Relaxed structures: Cu2Al3

In Cu2Al3, every Cu atom was replaced by Ti, Ni or Ag. Each began in the structure of Cu2Al3, and the atoms and the lattice relaxed within its symmetry.

Ti2Al3 (I4/mmm), relaxed in PBEsol (Quantum ESPRESSO):
{"group": "I4/mmm", "cell": {"a": 2.825, "c": 19.844}, "sites": [["Al", "2a", 0, 0, 0], ["Al", "4e", 0, 0, 0.1978], ["Ti", "4e", 0, 0, 0.4002]]}

Ag2Al3 (I4/mmm), relaxed in r2SCAN (VASP):
{"group": "I4/mmm", "cell": {"a": 2.847, "c": 20.264}, "sites": [["Ag", "4e", 0, 0, 0.4012], ["Al", "2a", 0, 0, 0], ["Al", "4e", 0, 0, 0.1998]]}

Ag2Al3 (I4/mmm), relaxed in PBEsol (Quantum ESPRESSO):
{"group": "I4/mmm", "cell": {"a": 2.853, "c": 20.007}, "sites": [["Ag", "4e", 0, 0, 0.4018], ["Al", "2a", 0, 0, 0], ["Al", "4e", 0, 0, 0.1986]]}

Ag2Al3 (I4/mmm), held on the lattice of Cu2Al3, relaxed in r2SCAN (VASP):
{"group": "I4/mmm", "cell": {"a": 2.748, "c": 18.193}, "sites": [["Ag", "4e", 0, 0, 0.4012], ["Al", "2a", 0, 0, 0], ["Al", "4e", 0, 0, 0.1997]]}

Ag2Al3 (I4/mmm), held on the lattice of Cu2Al3, relaxed in PBEsol (Quantum ESPRESSO):
{"group": "I4/mmm", "cell": {"a": 2.749, "c": 18.149}, "sites": [["Ag", "4e", 0, 0, 0.4015], ["Al", "2a", 0, 0, 0], ["Al", "4e", 0, 0, 0.199]]}
